Relaxed structures: C10H6B2F4N4

In C10H6B2F4N4, every B atom was replaced by Al, Ga or In. Each began in the structure of C10H6B2F4N4, and the atoms and the lattice relaxed within its symmetry.

C10H6B2F4N4 (C2/m), relaxed in HSE06+D3 (VASP):
{"group": "C2/m", "cell": {"a": 10.898, "b": 9.494, "c": 5.408, "beta": 101.39}, "sites": [["B", "4h", 0, 0.167, 0.5], ["C", "4i", 0.1385, 0.5, 0.1999], ["C", "4i", 0.205, 0, 0.1089], ["C", "4i", 0.2106, 0.5, 0.0581], ["C", "8j", 0.1535, 0.1162, 0.2086], ["F", "8j", 0.0803, 0.251, 0.6685], ["H", "4i", 0.0727, 0.5, 0.3214], ["H", "8j", 0.1675, 0.2272, 0.1827], ["N", "8j", 0.0768, 0.0709, 0.3546]]}

C10H6Al2F4N4 (C2/m), relaxed in rVV10 (our DFT code):
{"group": "C2/m", "cell": {"a": 11.261, "b": 9.447, "c": 5.778, "beta": 99.09}, "sites": [["Al", "4h", 0, 0.1953, 0.5], ["C", "4i", 0.1755, 0.5, 0.2896], ["C", "4i", 0.1938, 0, 0.0492], ["C", "4i", 0.2343, 0.5, 0.1307], ["C", "8j", 0.1487, 0.1175, 0.1565], ["F", "8j", 0.0964, 0.2957, 0.6817], ["H", "4i", 0.1277, 0.5, 0.4361], ["H", "8j", 0.1606, 0.2296, 0.1256], ["N", "8j", 0.0818, 0.0734, 0.3164]]}

C10H6Al2F4N4 (C2/m), relaxed in r2SCAN+D3(BJ) (our DFT code):
{"group": "C2/m", "cell": {"a": 11.133, "b": 9.535, "c": 5.755, "beta": 99.09}, "sites": [["Al", "4h", 0, 0.192, 0.5], ["C", "4i", 0.1737, 0.5, 0.2863], ["C", "4i", 0.1946, 0, 0.0512], ["C", "4i", 0.2329, 0.5, 0.1282], ["C", "8j", 0.1491, 0.1157, 0.1583], ["F", "8j", 0.0961, 0.2904, 0.6804], ["H", "4i", 0.1249, 0.5, 0.4315], ["H", "8j", 0.1612, 0.2261, 0.1279], ["N", "8j", 0.082, 0.0719, 0.3172]]}

C10H6Ga2F4N4 (C2/m), relaxed in rVV10 (our DFT code):
{"group": "C2/m", "cell": {"a": 10.725, "b": 9.267, "c": 6.231, "beta": 97.36}, "sites": [["C", "4i", 0.182, 0, 0.0326], ["C", "4i", 0.1948, 0.5, 0.3059], ["C", "4i", 0.2488, 0, 0.8511], ["C", "8j", 0.1416, 0.1201, 0.1429], ["F", "8j", 0.1042, 0.3113, 0.6731], ["Ga", "4h", 0, 0.1975, 0.5], ["H", "4i", 0.1478, 0.5, 0.4483], ["H", "8j", 0.152, 0.2344, 0.112], ["N", "8j", 0.0825, 0.0745, 0.3085]]}

C10H6In2F4N4 (C2/m), relaxed in rVV10 (our DFT code):
{"group": "C2/m", "cell": {"a": 10.393, "b": 9.333, "c": 6.654, "beta": 93.39}, "sites": [["C", "4i", 0.176, 0, 0.9997], ["C", "4i", 0.2165, 0.5, 0.3482], ["C", "4i", 0.2338, 0, 0.8128], ["C", "8j", 0.1404, 0.1193, 0.1132], ["F", "8j", 0.1092, 0.3299, 0.6883], ["H", "4i", 0.173, 0.5, 0.4915], ["H", "8j", 0.148, 0.2327, 0.0798], ["In", "4h", 0, 0.2076, 0.5], ["N", "8j", 0.089, 0.0739, 0.2826]]}

C10H6In2F4N4 (C2/m), relaxed in r2SCAN+D3(BJ) (our DFT code):
{"group": "C2/m", "cell": {"a": 10.273, "b": 9.33, "c": 6.646, "beta": 93.02}, "sites": [["C", "4i", 0.174, 0, 0.9994], ["C", "4i", 0.2199, 0.5, 0.3496], ["C", "4i", 0.2306, 0, 0.8115], ["C", "8j", 0.1389, 0.1186, 0.1134], ["F", "8j", 0.108, 0.3267, 0.6835], ["H", "4i", 0.1757, 0.5, 0.492], ["H", "8j", 0.1465, 0.2313, 0.0802], ["In", "4h", 0, 0.2051, 0.5], ["N", "8j", 0.0884, 0.0732, 0.2829]]}
